Magnetic moments of Hf2Fe21C6 (Fm-3m)

The starting structure is that of Hf2Co21B6 (Fm-3m), with Co replaced by Fe, and B replaced by C.

Method
VASP relaxed the atoms and the lattice in PBE, with PBE PAW potentials (C, Fe_pv, Hf_pv), a 520 eV cutoff, Gaussian smearing of 0.1 eV and 4×4×4 k-points along the computed cell's own vectors. The spins are collinear and spin–orbit coupling is left out, so no moment has an orbital part. An atom's moment is the part within a sphere round it, so the atoms' moments needn't add up to the cell's. In a test, such moments on V to Ni lay typically 0.2 to 0.4 μB from measured ordered moments.

Computing times, on virtual CPUs of a shared server
Method | k-points | Work | Runs | Total CPU time
PBE (VASP) | 4×4×4 | 1 cell of 29 atoms, relaxed | 3 | 88 min
A total includes any relaxation, mostly from another method's geometry, and further runs for band edges, spin states, other properties or references, whose cells and meshes can differ.

The PBE formation energy is against the pure elements, each relaxed by the same method, and has no fitted corrections. In a test on known compounds, such values lay typically 0.05 eV per atom from measured enthalpies, and over 0.18 in one case of ten. It doesn't show whether the crystal is stable against other compounds.

Structure
The crystal is cubic (Fm-3m). Its 29-atom cell in JSON:
{"lattice_angstrom": [[0.0, 5.2956, 5.2956], [5.2956, 0.0, 5.2956], [5.2956, 5.2956, 0.0]], "species": ["C", "C", "C", "C", "C", "C", "Fe", "Fe", "Fe", "Fe", "Fe", "Fe", "Fe", "Fe", "Fe", "Fe", "Fe", "Fe", "Fe", "Fe", "Fe", "Fe", "Fe", "Fe", "Fe", "Fe", "Fe", "Hf", "Hf"], "fractional": [[0.7226, 0.7226, 0.2774], [0.2774, 0.7226, 0.2774], [0.7226, 0.2774, 0.2774], [0.2774, 0.2774, 0.7226], [0.7226, 0.2774, 0.7226], [0.2774, 0.7226, 0.7226], [0.0, 0.0, 0.0], [0.6123, 0.6123, 0.1632], [0.6123, 0.1632, 0.6123], [0.1632, 0.6123, 0.6123], [0.6123, 0.6123, 0.6123], [0.3877, 0.3877, 0.8368], [0.3877, 0.8368, 0.3877], [0.8368, 0.3877, 0.3877], [0.3877, 0.3877, 0.3877], [0.0, 0.0, 0.3388], [0.6612, 0.0, 0.3388], [0.0, 0.6612, 0.3388], [0.6612, 0.3388, 0.0], [0.0, 0.3388, 0.0], [0.0, 0.3388, 0.6612], [0.3388, 0.6612, 0.0], [0.3388, 0.0, 0.6612], [0.3388, 0.0, 0.0], [0.0, 0.0, 0.6612], [0.0, 0.6612, 0.0], [0.6612, 0.0, 0.0], [0.75, 0.75, 0.75], [0.25, 0.25, 0.25]]}

Spin moments in μB, in the same order of atoms:
PBE: −0.11 −0.11 −0.11 −0.11 −0.11 −0.11 2.48 1.41 1.41 1.41 1.41 1.41 1.41 1.41 1.41 2.19 2.19 2.19 2.19 2.19 2.19 2.19 2.19 2.19 2.19 2.19 2.19 −0.44 −0.44

Results
Net spin moment of the 29-atom cell: PBE gives 37.73 μB
Formation energy: PBE gives −0.048 eV/atom
Volume: PBE gives 10.24 Å³ per atom

In PBE the state given has antiparallel spins that don't cancel, and no gap or one of under 0.1 eV. Its spins started with sizes of 3 μB on Fe. The crystal was relaxed from a start with parallel spins. No other order was tried, so the true one is left open. The relaxation kept the symmetry of the atoms and their starting spins. Any distortions of under 0.02 Å were then averaged out.